Relaxed structures: CuInO2

One point defect at a time was put into CuInO2: O vacancy; In vacancy; O interstitial. The perfect cell has 28 atoms. Its lattice was held, and the atoms relaxed.

A neutral O interstitial in CuInO2 (R-3m), 28-atom cell, spin-polarized, relaxed in PBEsol (VASP):
{"group": "R3", "cell": {"a": 8.758, "c": 17.307}, "sites": [["Cu", "3a", 0, 0, 0.857], ["Cu", "9b", 0.0494, 0.82, 0.5198], ["Cu", "9b", 0.1443, 0.4267, 0.8564], ["In", "3a", 0, 0, 0.34], ["In", "9b", 0.0456, 0.8089, 0.0242], ["In", "9b", 0.145, 0.4306, 0.3553], ["O", "3a", 0, 0, 0.2038], ["O", "3a", 0, 0, 0.7517], ["O", "3a", 0, 0, 0.9623], ["O", "9b", 0.0461, 0.8096, 0.6256], ["O", "9b", 0.0473, 0.8151, 0.414], ["O", "9b", 0.1281, 0.4078, 0.9618], ["O", "9b", 0.141, 0.4225, 0.7504]]}
